Relaxed structures: LaCoNiAs2

A uniaxial stress strained LaCoNiAs2 along [001]. Positive strain is tensile. The atoms and the rest of the lattice relaxed, so that the only stress is the imposed one.

LaCoNiAs2 (I-4m2), spin-polarized, relaxed in optB86b-vdW (VASP):
{"group": "I-4m2", "cell": {"a": 4.102, "c": 10.177}, "sites": [["As", "4e", 0, 0, 0.3636], ["Co", "2c", 0, 0.5, 0.25], ["La", "2a", 0, 0, 0], ["Ni", "2d", 0, 0.5, 0.75]]}

LaCoNiAs2 (I-4m2), spin-polarized, relaxed in r2SCAN (our DFT code) (doubtful):
{"group": "I-4m2", "cell": {"a": 3.985, "c": 11.149}, "sites": [["As", "4e", 0, 0, 0.3611], ["Co", "2c", 0, 0.5, 0.25], ["La", "2a", 0, 0, 0], ["Ni", "2d", 0, 0.5, 0.75]]}

LaCoNiAs2 (I-4m2), spin-polarized, relaxed in rMS-RPBEl (VASP) (doubtful):
{"group": "I-4m2", "cell": {"a": 3.999, "c": 10.888}, "sites": [["As", "4e", 0, 0, 0.3638], ["Co", "2c", 0, 0.5, 0.25], ["La", "2a", 0, 0, 0], ["Ni", "2d", 0, 0.5, 0.75]]}

LaCoNiAs2 (I-4m2), spin-polarized, relaxed in HSE06 (our DFT code) (doubtful):
{"group": "I-4m2", "cell": {"a": 4.058, "c": 10.776}, "sites": [["As", "4e", 0, 0, 0.3649], ["Co", "2c", 0, 0.5, 0.25], ["La", "2a", 0, 0, 0], ["Ni", "2d", 0, 0.5, 0.75]]}

LaCoNiAs2 (I-4m2), -1% uniaxial strain along [001], spin-polarized, relaxed in PBEsol (our DFT code):
{"group": "I-4m2", "cell": {"a": 4.074, "c": 9.998}, "sites": [["As", "4e", 0, 0, 0.3638], ["Co", "2c", 0, 0.5, 0.25], ["La", "2a", 0, 0, 0], ["Ni", "2d", 0, 0.5, 0.75]]}

LaCoNiAs2 (I-4m2), -1% uniaxial strain along [001], spin-polarized, relaxed in optB86b-vdW (VASP):
{"group": "I-4m2", "cell": {"a": 4.116, "c": 10.072}, "sites": [["As", "4e", 0, 0, 0.3634], ["Co", "2c", 0, 0.5, 0.25], ["La", "2a", 0, 0, 0], ["Ni", "2d", 0, 0.5, 0.75]]}

LaCoNiAs2 (I-4m2), -1% uniaxial strain along [001], spin-polarized, relaxed in r2SCAN (our DFT code) (doubtful):
{"group": "I-4m2", "cell": {"a": 3.999, "c": 11.038}, "sites": [["As", "4e", 0, 0, 0.3614], ["Co", "2c", 0, 0.5, 0.25], ["La", "2a", 0, 0, 0], ["Ni", "2d", 0, 0.5, 0.75]]}

LaCoNiAs2 (I-4m2), -1% uniaxial strain along [001], spin-polarized, relaxed in rMS-RPBEl (VASP) (doubtful):
{"group": "I-4m2", "cell": {"a": 4.013, "c": 10.777}, "sites": [["As", "4e", 0, 0, 0.3642], ["Co", "2c", 0, 0.5, 0.25], ["La", "2a", 0, 0, 0], ["Ni", "2d", 0, 0.5, 0.75]]}

LaCoNiAs2 (I-4m2), -1% uniaxial strain along [001], spin-polarized, relaxed in HSE06 (our DFT code) (doubtful):
{"group": "I-4m2", "cell": {"a": 4.071, "c": 10.667}, "sites": [["As", "4e", 0, 0, 0.3652], ["Co", "2c", 0, 0.5, 0.25], ["La", "2a", 0, 0, 0], ["Ni", "2d", 0, 0.5, 0.75]]}

LaCoNiAs2 (I-4m2), -2% uniaxial strain along [001], spin-polarized, relaxed in PBEsol (our DFT code):
{"group": "I-4m2", "cell": {"a": 4.087, "c": 9.897}, "sites": [["As", "4e", 0, 0, 0.3637], ["Co", "2c", 0, 0.5, 0.25], ["La", "2a", 0, 0, 0], ["Ni", "2d", 0, 0.5, 0.75]]}

LaCoNiAs2 (I-4m2), -2% uniaxial strain along [001], spin-polarized, relaxed in optB86b-vdW (VASP):
{"group": "I-4m2", "cell": {"a": 4.131, "c": 9.97}, "sites": [["As", "4e", 0, 0, 0.3632], ["Co", "2c", 0, 0.5, 0.25], ["La", "2a", 0, 0, 0], ["Ni", "2d", 0, 0.5, 0.75]]}

LaCoNiAs2 (I-4m2), -2% uniaxial strain along [001], spin-polarized, relaxed in r2SCAN (our DFT code) (doubtful):
{"group": "I-4m2", "cell": {"a": 4.012, "c": 10.927}, "sites": [["As", "4e", 0, 0, 0.3618], ["Co", "2c", 0, 0.5, 0.25], ["La", "2a", 0, 0, 0], ["Ni", "2d", 0, 0.5, 0.75]]}

LaCoNiAs2 (I-4m2), -2% uniaxial strain along [001], spin-polarized, relaxed in rMS-RPBEl (VASP) (doubtful):
{"group": "I-4m2", "cell": {"a": 4.027, "c": 10.669}, "sites": [["As", "4e", 0, 0, 0.3645], ["Co", "2c", 0, 0.5, 0.25], ["La", "2a", 0, 0, 0], ["Ni", "2d", 0, 0.5, 0.75]]}

LaCoNiAs2 (I-4m2), -2% uniaxial strain along [001], spin-polarized, relaxed in HSE06 (our DFT code) (doubtful):
{"group": "I-4m2", "cell": {"a": 4.085, "c": 10.559}, "sites": [["As", "4e", 0, 0, 0.3656], ["Co", "2c", 0, 0.5, 0.25], ["La", "2a", 0, 0, 0], ["Ni", "2d", 0, 0.5, 0.75]]}

LaCoNiAs2 (I-4m2), -3% uniaxial strain along [001], spin-polarized, relaxed in PBEsol (our DFT code):
{"group": "I-4m2", "cell": {"a": 4.102, "c": 9.796}, "sites": [["As", "4e", 0, 0, 0.3635], ["Co", "2c", 0, 0.5, 0.25], ["La", "2a", 0, 0, 0], ["Ni", "2d", 0, 0.5, 0.75]]}

LaCoNiAs2 (I-4m2), -3% uniaxial strain along [001], spin-polarized, relaxed in optB86b-vdW (VASP):
{"group": "I-4m2", "cell": {"a": 4.145, "c": 9.869}, "sites": [["As", "4e", 0, 0, 0.3629], ["Co", "2c", 0, 0.5, 0.25], ["La", "2a", 0, 0, 0], ["Ni", "2d", 0, 0.5, 0.75]]}

LaCoNiAs2 (I-4m2), -3% uniaxial strain along [001], spin-polarized, relaxed in r2SCAN (our DFT code) (doubtful):
{"group": "I-4m2", "cell": {"a": 4.026, "c": 10.815}, "sites": [["As", "4e", 0, 0, 0.3621], ["Co", "2c", 0, 0.5, 0.25], ["La", "2a", 0, 0, 0], ["Ni", "2d", 0, 0.5, 0.75]]}

LaCoNiAs2 (I-4m2), -3% uniaxial strain along [001], spin-polarized, relaxed in rMS-RPBEl (VASP) (doubtful):
{"group": "I-4m2", "cell": {"a": 4.041, "c": 10.56}, "sites": [["As", "4e", 0, 0, 0.3649], ["Co", "2c", 0, 0.5, 0.25], ["La", "2a", 0, 0, 0], ["Ni", "2d", 0, 0.5, 0.75]]}

LaCoNiAs2 (I-4m2), -3% uniaxial strain along [001], spin-polarized, relaxed in HSE06 (our DFT code) (doubtful):
{"group": "I-4m2", "cell": {"a": 4.099, "c": 10.452}, "sites": [["As", "4e", 0, 0, 0.366], ["Co", "2c", 0, 0.5, 0.25], ["La", "2a", 0, 0, 0], ["Ni", "2d", 0, 0.5, 0.75]]}

LaCoNiAs2 (I-4m2), -3% uniaxial strain along [001], other dimensions held, spin-polarized, relaxed in PBEsol (our DFT code):
{"group": "I-4m2", "cell": {"a": 4.06, "c": 9.796}, "sites": [["As", "4e", 0, 0, 0.3648], ["Co", "2c", 0, 0.5, 0.25], ["La", "2a", 0, 0, 0], ["Ni", "2d", 0, 0.5, 0.75]]}

LaCoNiAs2 (I-4m2), -3% uniaxial strain along [001], other dimensions held, spin-polarized, relaxed in optB86b-vdW (VASP):
{"group": "I-4m2", "cell": {"a": 4.103, "c": 9.869}, "sites": [["As", "4e", 0, 0, 0.3643], ["Co", "2c", 0, 0.5, 0.25], ["La", "2a", 0, 0, 0], ["Ni", "2d", 0, 0.5, 0.75]]}

LaCoNiAs2 (I-4m2), -3% uniaxial strain along [001], other dimensions held, spin-polarized, relaxed in r2SCAN (our DFT code) (doubtful):
{"group": "I-4m2", "cell": {"a": 3.985, "c": 10.815}, "sites": [["As", "4e", 0, 0, 0.3628], ["Co", "2c", 0, 0.5, 0.25], ["La", "2a", 0, 0, 0], ["Ni", "2d", 0, 0.5, 0.75]]}

LaCoNiAs2 (I-4m2), -3% uniaxial strain along [001], other dimensions held, spin-polarized, relaxed in rMS-RPBEl (VASP) (doubtful):
{"group": "I-4m2", "cell": {"a": 3.999, "c": 10.56}, "sites": [["As", "4e", 0, 0, 0.3657], ["Co", "2c", 0, 0.5, 0.25], ["La", "2a", 0, 0, 0], ["Ni", "2d", 0, 0.5, 0.75]]}

LaCoNiAs2 (I-4m2), -3% uniaxial strain along [001], other dimensions held, spin-polarized, relaxed in HSE06 (our DFT code) (doubtful):
{"group": "I-4m2", "cell": {"a": 4.058, "c": 10.452}, "sites": [["As", "4e", 0, 0, 0.3667], ["Co", "2c", 0, 0.5, 0.25], ["La", "2a", 0, 0, 0], ["Ni", "2d", 0, 0.5, 0.75]]}
